Relaxed structures: MgZnGe2O6

In MgZnGe2O6, every Ge atom was replaced by Si, Sn or Hf. Each began in the structure of MgZnGe2O6, and the atoms and the lattice relaxed within its symmetry.

MgZnHf2O6 (R3), relaxed in PBEsol (VASP):
{"group": "R3", "cell": {"a": 5.302, "c": 14.024}, "sites": [["Hf", "3a", 0, 0, 0.1465], ["Hf", "3a", 0, 0, 0.8555], ["Mg", "3a", 0, 0, 0.6438], ["O", "9b", 0.0091, 0.7059, 0.7507], ["O", "9b", 0.0322, 0.3618, 0.9132], ["Zn", "3a", 0, 0, 0.3624]]}

MgZnSn2O6 (R3), held on the lattice of MgZnGe2O6, relaxed in PBEsol (VASP):
{"group": "R3", "cell": {"a": 4.971, "c": 13.829}, "sites": [["Mg", "3a", 0, 0, 0.352], ["O", "9b", 0.0347, 0.3578, 0.4178], ["O", "9b", 0.0372, 0.6699, 0.9184], ["Sn", "3a", 0, 0, 0.1448], ["Sn", "3a", 0, 0, 0.8529], ["Zn", "3a", 0, 0, 0.6419]]}
